Relaxed structures: MoB2

The amount of Pd in MoB2 was varied, by putting it in place of one Mo atom in cells of 42, 24 and 12 atoms. In each cell the atoms and the lattice relaxed.

Pd substituting for Mo in MoB2 (R-3m), 7.14% Pd, relaxed in r2SCAN:
{"group": "R3", "cell": {"a": 7.971, "c": 20.965}, "sites": [["B", "3a", 0, 0, 0.2394], ["B", "3a", 0, 0, 0.3829], ["B", "3a", 0, 0, 0.7523], ["B", "3a", 0, 0, 0.9051], ["B", "9b", 0.0467, 0.2368, 0.0572], ["B", "9b", 0.0478, 0.2386, 0.907], ["B", "9b", 0.0479, 0.2379, 0.5711], ["B", "9b", 0.0488, 0.2438, 0.4185], ["B", "9b", 0.1413, 0.7131, 0.9039], ["B", "9b", 0.1419, 0.7139, 0.3906], ["B", "9b", 0.1422, 0.7138, 0.7537], ["B", "9b", 0.1441, 0.7142, 0.2393], ["Mo", "3a", 0, 0, 0.6467], ["Mo", "9b", 0.0439, 0.2332, 0.1633], ["Mo", "9b", 0.0478, 0.2362, 0.3145], ["Mo", "9b", 0.1422, 0.7127, 0.6478], ["Mo", "9b", 0.1461, 0.7121, 0.4967], ["Pd", "3a", 0, 0, 0.4828]]}

Pd substituting for Mo in MoB2 (R-3m), 7.14% Pd, relaxed in PBEsol:
{"group": "R3", "cell": {"a": 7.937, "c": 20.868}, "sites": [["B", "3a", 0, 0, 0.095], ["B", "3a", 0, 0, 0.2474], ["B", "3a", 0, 0, 0.6166], ["B", "3a", 0, 0, 0.7605], ["B", "9b", 0.0466, 0.8081, 0.7628], ["B", "9b", 0.0471, 0.8089, 0.9129], ["B", "9b", 0.0473, 0.8086, 0.2764], ["B", "9b", 0.0476, 0.8105, 0.4273], ["B", "9b", 0.1386, 0.4233, 0.2478], ["B", "9b", 0.1425, 0.428, 0.7597], ["B", "9b", 0.1432, 0.4298, 0.6098], ["B", "9b", 0.1435, 0.4289, 0.0958], ["Mo", "3a", 0, 0, 0.3534], ["Mo", "9b", 0.0456, 0.8126, 0.17], ["Mo", "9b", 0.0462, 0.8089, 0.0191], ["Mo", "9b", 0.1439, 0.4331, 0.5034], ["Mo", "9b", 0.1446, 0.4302, 0.3522], ["Pd", "3a", 0, 0, 0.5159]]}

Pd substituting for Mo in MoB2 (R-3m), 7.14% Pd, relaxed in r2SCAN+SOC:
{"group": "R3", "cell": {"a": 7.971, "c": 20.966}, "sites": [["B", "3a", 0, 0, 0.0948], ["B", "3a", 0, 0, 0.2477], ["B", "3a", 0, 0, 0.6171], ["B", "3a", 0, 0, 0.7606], ["B", "9b", 0.0464, 0.808, 0.7627], ["B", "9b", 0.0471, 0.8089, 0.913], ["B", "9b", 0.0472, 0.8085, 0.2761], ["B", "9b", 0.0475, 0.8108, 0.4274], ["B", "9b", 0.1384, 0.423, 0.2482], ["B", "9b", 0.1425, 0.428, 0.7596], ["B", "9b", 0.1432, 0.4299, 0.6095], ["B", "9b", 0.1434, 0.4288, 0.0956], ["Mo", "3a", 0, 0, 0.3533], ["Mo", "9b", 0.0454, 0.8128, 0.1699], ["Mo", "9b", 0.046, 0.8089, 0.0189], ["Mo", "9b", 0.144, 0.4334, 0.5034], ["Mo", "9b", 0.1449, 0.4304, 0.3521], ["Pd", "3a", 0, 0, 0.5172]]}

Pd substituting for Mo in MoB2 (R-3m), 7.14% Pd, relaxed in HSE06:
{"group": "R3", "cell": {"a": 7.944, "c": 20.805}, "sites": [["B", "3a", 0, 0, 0.2397], ["B", "3a", 0, 0, 0.3824], ["B", "3a", 0, 0, 0.7526], ["B", "3a", 0, 0, 0.9051], ["B", "9b", 0.0467, 0.2368, 0.0568], ["B", "9b", 0.0479, 0.2387, 0.9072], ["B", "9b", 0.048, 0.238, 0.5709], ["B", "9b", 0.0487, 0.2433, 0.4188], ["B", "9b", 0.1411, 0.7129, 0.9038], ["B", "9b", 0.1416, 0.7138, 0.3902], ["B", "9b", 0.1423, 0.7139, 0.7541], ["B", "9b", 0.1441, 0.7141, 0.2393], ["Mo", "3a", 0, 0, 0.6465], ["Mo", "9b", 0.0434, 0.2326, 0.1634], ["Mo", "9b", 0.0478, 0.2363, 0.3143], ["Mo", "9b", 0.1423, 0.7125, 0.6476], ["Mo", "9b", 0.1463, 0.7118, 0.497], ["Pd", "3a", 0, 0, 0.483]]}

Pd substituting for Mo in MoB2 (R-3m), 7.14% Pd, relaxed in HISS:
{"group": "R3", "cell": {"a": 7.918, "c": 20.711}, "sites": [["B", "3a", 0, 0, 0.324], ["B", "3a", 0, 0, 0.4765], ["B", "3a", 0, 0, 0.8112], ["B", "3a", 0, 0, 0.9536], ["B", "9b", 0.0468, 0.2368, 0.6282], ["B", "9b", 0.0479, 0.2388, 0.4787], ["B", "9b", 0.048, 0.2381, 0.1423], ["B", "9b", 0.0487, 0.2432, 0.9902], ["B", "9b", 0.141, 0.7128, 0.4752], ["B", "9b", 0.1414, 0.7137, 0.9616], ["B", "9b", 0.1424, 0.714, 0.3257], ["B", "9b", 0.1442, 0.7141, 0.8106], ["Mo", "3a", 0, 0, 0.2178], ["Mo", "9b", 0.0433, 0.2325, 0.735], ["Mo", "9b", 0.0479, 0.2362, 0.8856], ["Mo", "9b", 0.1422, 0.7124, 0.219], ["Mo", "9b", 0.1463, 0.7117, 0.0687], ["Pd", "3a", 0, 0, 0.0544]]}

Pd substituting for Mo in MoB2 (R-3m), 12.5% Pd, relaxed in r2SCAN:
{"group": "R3m", "cell": {"a": 6.029, "c": 21.045}, "sites": [["B", "3a", 0, 0, 0.1887], ["B", "3a", 0, 0, 0.331], ["B", "3a", 0, 0, 0.6678], ["B", "3a", 0, 0, 0.8172], ["B", "9b", 0.0023, 0.5011, 0.6667], ["B", "9b", 0.1671, 0.3341, 0.5134], ["B", "9b", 0.1678, 0.3356, 0.6646], ["B", "9b", 0.1708, 0.3416, 0.153], ["Mo", "3a", 0, 0, 0.9237], ["Mo", "9b", 0, 0.5, 0.923], ["Mo", "9b", 0.0024, 0.5012, 0.0732], ["Pd", "3a", 0, 0, 0.0898]]}

Pd substituting for Mo in MoB2 (R-3m), 12.5% Pd, relaxed in PBEsol:
{"group": "R3m", "cell": {"a": 6.002, "c": 20.938}, "sites": [["B", "3a", 0, 0, 0.1831], ["B", "3a", 0, 0, 0.332], ["B", "3a", 0, 0, 0.6688], ["B", "3a", 0, 0, 0.8116], ["B", "9b", 0.0008, 0.5004, 0.8195], ["B", "9b", 0.0017, 0.5009, 0.6688], ["B", "9b", 0.0076, 0.5038, 0.1806], ["B", "9b", 0.1678, 0.3357, 0.6666], ["Mo", "3a", 0, 0, 0.0763], ["Mo", "9b", 0.0001, 0.5001, 0.0768], ["Mo", "9b", 0.1679, 0.3358, 0.2599], ["Pd", "3a", 0, 0, 0.9115]]}

Pd substituting for Mo in MoB2 (R-3m), 12.5% Pd, relaxed in r2SCAN+SOC:
{"group": "R3m", "cell": {"a": 6.029, "c": 21.045}, "sites": [["B", "3a", 0, 0, 0.1828], ["B", "3a", 0, 0, 0.3323], ["B", "3a", 0, 0, 0.6689], ["B", "3a", 0, 0, 0.8113], ["B", "9b", 0.0008, 0.5004, 0.8199], ["B", "9b", 0.0023, 0.5011, 0.6687], ["B", "9b", 0.0082, 0.5041, 0.1803], ["B", "9b", 0.1678, 0.3356, 0.6666], ["Mo", "3a", 0, 0, 0.0763], ["Mo", "9b", 0.1667, 0.3334, 0.4103], ["Mo", "9b", 0.1678, 0.3357, 0.2602], ["Pd", "3a", 0, 0, 0.9102]]}

Pd substituting for Mo in MoB2 (R-3m), 12.5% Pd, relaxed in HSE06:
{"group": "R3m", "cell": {"a": 6.015, "c": 20.851}, "sites": [["B", "3a", 0, 0, 0.1691], ["B", "3a", 0, 0, 0.3108], ["B", "3a", 0, 0, 0.6834], ["B", "3a", 0, 0, 0.8318], ["B", "9b", 0.0006, 0.5003, 0.3195], ["B", "9b", 0.0028, 0.5014, 0.1687], ["B", "9b", 0.008, 0.504, 0.6809], ["B", "9b", 0.168, 0.3359, 0.1661], ["Mo", "3a", 0, 0, 0.5759], ["Mo", "9b", 0.1668, 0.3336, 0.9102], ["Mo", "9b", 0.1679, 0.3359, 0.7609], ["Pd", "3a", 0, 0, 0.4101]]}

Pd substituting for Mo in MoB2 (R-3m), 12.5% Pd, relaxed in HISS:
{"group": "R3m", "cell": {"a": 5.997, "c": 20.759}, "sites": [["B", "3a", 0, 0, 0.1683], ["B", "3a", 0, 0, 0.3168], ["B", "3a", 0, 0, 0.6893], ["B", "3a", 0, 0, 0.8307], ["B", "9b", 0.0025, 0.5012, 0.1674], ["B", "9b", 0.1669, 0.3338, 0.0138], ["B", "9b", 0.1683, 0.3366, 0.1646], ["B", "9b", 0.1706, 0.3411, 0.6524], ["Mo", "3a", 0, 0, 0.4243], ["Mo", "9b", 0.0022, 0.5011, 0.5721], ["Mo", "9b", 0.1667, 0.3335, 0.7565], ["Pd", "3a", 0, 0, 0.59]]}

Pd substituting for Mo in MoB2 (R-3m), 25% Pd, relaxed in r2SCAN:
12
Lattice="-1.503 2.6032 0 3.006 0 0 0 -1.7355 -14.1671" pbc="T T T"
B 1.503 -0.868 -14.121
Mo 1.503 0.868 -12.594
B 1.503 -0.868 -10.985
B 1.503 0.868 -10.375
Mo 1.503 -0.868 -8.795
B 0 0 -7.208
B 1.503 0.868 -7.203
Pd 0 1.735 -5.235
B 0 0 -3.784
B 0 1.735 -3.091
Mo 0 0 -1.592
B 0 1.735 -0.02

Pd substituting for Mo in MoB2 (R-3m), 25% Pd, relaxed in PBEsol:
12
Lattice="-1.4979 2.5944 0 2.9958 0 0 0 -1.7296 -14.0264" pbc="T T T"
B 1.498 -0.865 -13.986
Mo 1.498 0.865 -12.465
B 1.498 -0.865 -10.869
B 1.498 0.865 -10.252
Mo 1.498 -0.865 -8.677
B 0 0 -7.1
B 1.498 0.865 -7.106
Pd 0 1.73 -5.232
B 0 0 -3.774
B 0 1.73 -3.083
Mo 0 0 -1.587
B 0 1.73 -0.027

Pd substituting for Mo in MoB2 (R-3m), 25% Pd, relaxed in r2SCAN+SOC:
12
Lattice="-1.503 2.6032 0 3.0059 0 0 0 -1.7355 -14.1674" pbc="T T T"
B 1.503 -0.868 -14.122
Mo 1.503 0.868 -12.594
B 1.503 -0.868 -10.985
B 1.503 0.868 -10.375
Mo 1.503 -0.868 -8.795
B 0 0 -7.208
B 1.503 0.868 -7.203
Pd 0 1.735 -5.236
B 0 0 -3.783
B 0 1.735 -3.092
Mo 0 0 -1.592
B 0 1.735 -0.02

Pd substituting for Mo in MoB2 (R-3m), 25% Pd, relaxed in HSE06:
12
Lattice="-1.4989 2.5962 0 2.9978 0 0 0 -1.7308 -14.0261" pbc="T T T"
B 1.499 -0.865 -13.978
Mo 1.499 0.865 -12.471
B 1.499 -0.865 -10.88
B 1.499 0.865 -10.257
Mo 1.499 -0.865 -8.695
B 0 0 -7.13
B 1.499 0.865 -7.122
Pd 0 1.731 -5.208
B 0 0 -3.76
B 0 1.731 -3.056
Mo 0 0 -1.574
B 0 1.731 -0.026

Pd substituting for Mo in MoB2 (R-3m), 25% Pd, relaxed in HISS:
12
Lattice="-1.4941 2.5878 0 2.9881 0 0 0 -1.7252 -13.9669" pbc="T T T"
B 1.494 -0.863 -13.918
Mo 1.494 0.863 -12.422
B 1.494 -0.863 -10.835
B 1.494 0.863 -10.214
Mo 1.494 -0.863 -8.66
B 0 0 -7.104
B 1.494 0.863 -7.091
Pd 0 1.725 -5.19
B 0 0 -3.741
B 0 1.725 -3.04
Mo 0 0 -1.562
B 0 1.725 -0.025
